Computed properties of VNbMo2O10 (P4mm)

The starting structure is that of VMoO5 (P4/n), with half of the V replaced by Nb in one ordered arrangement.

Method
PBE: plane-wave DFT (VASP), gave the structure
CHGNet 0.3.0: machine-learned potential, relaxed for itself
r2SCAN: meta-GGA DFT (VASP), at the PBE geometry

Computing times, on virtual CPUs of a shared server
Method | k-points | One run
PBE (VASP) | 5×5×7 | 4.5 min on 4 CPUs
r2SCAN (VASP) | 5×5×7 | 5.3 min on 6 CPUs
CHGNet 0.3.0 | n/a | under 1 s on 1 CPU
One run is the wall time to compute the 14-atom cell from scratch, at fixed geometry with those k-points, plus any analysis of its bands, orbitals and charges, which differs between methods.

PBE often misses the gap of magnetic compounds like this one. The density of states is a broadened average over interpolated bands, and can be 20% or more from the value at the Fermi level itself. The spins were started parallel, and another order may lie lower. The k-mesh alone can make changes of about 3% in the density of states, so its trend here is hardly resolved.

Structure
Tetragonal, P4mm (No. 99), with a = 6.825 Å, c = 4.386 Å
O 4f (0.213, 1/2, 0.267), 1b (1/2, 1/2, 0.771), 1a (0, 0, 0.197), 4e (0, 0.282, 0.735)
V 1a (0, 0, 0.828)
Nb 1b (1/2, 1/2, 0.173)
Mo 2c (0, 1/2, 0.511)

Properties
Property | Method and value
Formation energy (eV/atom) | PBE gives −2.227
Spin moment per atom (μB) | PBE gives 0.01, r2SCAN gives 0.01
Volume per atom (Å³) | PBE gives 14.59, CHGNet 0.3.0 gives 14.35
Bulk modulus (GPa) | CHGNet 0.3.0 gives 59
Density of states within 0.4 eV of E_F (states/eV per atom) | PBE gives 0.25, r2SCAN gives 0.20

It has no band gap in PBE, and the states at the Fermi level are mainly Mo d and V d.

Stability
At 0 K, CHGNet 0.3.0 finds a vibration that is very soft or unstable.